Relaxed structures: Os2Si3

Biaxial strain was applied to Os2Si3 in the (001) plane. Positive strain is tensile. The atoms and the rest of the lattice relaxed, so that the only stress is the imposed one.

Os2Si3 (Pbcn), -1.5% biaxial strain in the (001) plane, relaxed in PBEsol (VASP):
{"group": "Pbcn", "cell": {"a": 10.982, "b": 8.836, "c": 5.649}, "sites": [["Os", "4c", 0, 0.0396, 0.25], ["Os", "4c", 0, 0.4242, 0.75], ["Os", "8d", 0.2457, 0.1853, 0.2367], ["Si", "8d", 0.0736, 0.2051, 0.9433], ["Si", "8d", 0.1297, 0.3913, 0.3962], ["Si", "8d", 0.1822, 0.0649, 0.5889]]}

Os2Si3 (Pbcn), +1.5% biaxial strain in the (001) plane, relaxed in PBEsol (VASP):
{"group": "Pbcn", "cell": {"a": 11.317, "b": 9.105, "c": 5.525}, "sites": [["Os", "4c", 0, 0.0367, 0.25], ["Os", "4c", 0, 0.4237, 0.75], ["Os", "8d", 0.245, 0.188, 0.2354], ["Si", "8d", 0.0742, 0.2059, 0.9435], ["Si", "8d", 0.1301, 0.3932, 0.3935], ["Si", "8d", 0.1809, 0.0621, 0.5889]]}

Os2Si3 (Pbcn), +3% biaxial strain in the (001) plane, relaxed in PBEsol (VASP):
{"group": "Pbcn", "cell": {"a": 11.484, "b": 9.24, "c": 5.473}, "sites": [["Os", "4c", 0, 0.0355, 0.25], ["Os", "4c", 0, 0.4233, 0.75], ["Os", "8d", 0.2445, 0.1891, 0.2348], ["Si", "8d", 0.0746, 0.2063, 0.9437], ["Si", "8d", 0.1303, 0.3939, 0.3929], ["Si", "8d", 0.18, 0.0609, 0.5883]]}

Os2Si3 (Pbcn), +3% biaxial strain in the (001) plane, other dimensions held, relaxed in PBEsol (VASP):
{"group": "Pbcn", "cell": {"a": 11.484, "b": 9.24, "c": 5.583}, "sites": [["Os", "4c", 0, 0.035, 0.25], ["Os", "4c", 0, 0.4231, 0.75], ["Os", "8d", 0.2442, 0.1885, 0.2361], ["Si", "8d", 0.0749, 0.2056, 0.9437], ["Si", "8d", 0.13, 0.3936, 0.3961], ["Si", "8d", 0.1802, 0.062, 0.5885]]}
